Relaxed structures: Sn5Ge3Si4

One point defect at a time was put into Sn5Ge3Si4: Si vacancy (site 1 of 4); Ge-on-Si antisite (site 1 of 4); Sn vacancy (site 5 of 5). The perfect cell has 36 atoms. Its lattice was held, and the atoms relaxed.

Sn5Ge3Si4 (P3m1), relaxed in r2SCAN:
{"group": "P3m1", "cell": {"a": 4.204, "c": 20.958}, "sites": [["Ge", "1a", 0, 0, 0.6557], ["Ge", "1a", 0, 0, 0.8417], ["Ge", "1b", "1/3", "2/3", 0.6916], ["Si", "1a", 0, 0, 0.958], ["Si", "1b", "1/3", "2/3", 0.3722], ["Si", "1b", "1/3", "2/3", 0.4852], ["Si", "1b", "1/3", "2/3", 0.8078], ["Sn", "1a", 0, 0, 0.1947], ["Sn", "1a", 0, 0, 0.3292], ["Sn", "1a", 0, 0, 0.5287], ["Sn", "1b", "1/3", "2/3", 0.0003], ["Sn", "1b", "1/3", "2/3", 0.1349]]}

A neutral Ge-on-Si antisite (site 1 of 4) in Sn5Ge3Si4 (P3m1), 36-atom cell, relaxed in r2SCAN:
{"group": "P31m", "cell": {"a": 7.282, "c": 20.958}, "sites": [["Ge", "1a", 0, 0, 0.372], ["Ge", "1a", 0, 0, 0.6915], ["Ge", "2b", "1/3", "2/3", 0.6919], ["Ge", "3c", 0, 0.333, 0.8417], ["Ge", "3c", 0, 0.3338, 0.656], ["Si", "1a", 0, 0, 0.4871], ["Si", "1a", 0, 0, 0.8077], ["Si", "2b", "1/3", "2/3", 0.3724], ["Si", "2b", "1/3", "2/3", 0.4854], ["Si", "2b", "1/3", "2/3", 0.808], ["Si", "3c", 0, 0.3329, 0.9579], ["Sn", "1a", 0, 0, 0.0006], ["Sn", "1a", 0, 0, 0.1353], ["Sn", "2b", "1/3", "2/3", 0.1342], ["Sn", "2b", "1/3", "2/3", 0.9998], ["Sn", "3c", 0, 0.334, 0.5291], ["Sn", "3c", 0, 0.3345, 0.1942], ["Sn", "3c", 0, 0.3377, 0.3285]]}

A neutral Ge-on-Si antisite (site 1 of 4) in Sn5Ge3Si4 (P3m1), 36-atom cell, relaxed in PBEsol:
{"group": "P31m", "cell": {"a": 7.228, "c": 21.027}, "sites": [["Ge", "1a", 0, 0, 0.3724], ["Ge", "1a", 0, 0, 0.6917], ["Ge", "2b", "1/3", "2/3", 0.6922], ["Ge", "3c", 0, 0.333, 0.8415], ["Ge", "3c", 0, 0.3339, 0.656], ["Si", "1a", 0, 0, 0.4872], ["Si", "1a", 0, 0, 0.8076], ["Si", "2b", "1/3", "2/3", 0.3728], ["Si", "2b", "1/3", "2/3", 0.4854], ["Si", "2b", "1/3", "2/3", 0.808], ["Si", "3c", 0, 0.3327, 0.9573], ["Sn", "1a", 0, 0, 0.0007], ["Sn", "1a", 0, 0, 0.1349], ["Sn", "2b", "1/3", "2/3", 0.1335], ["Sn", "2b", "1/3", "2/3", 0.9997], ["Sn", "3c", 0, 0.3341, 0.5296], ["Sn", "3c", 0, 0.3348, 0.1946], ["Sn", "3c", 0, 0.3379, 0.3284]]}
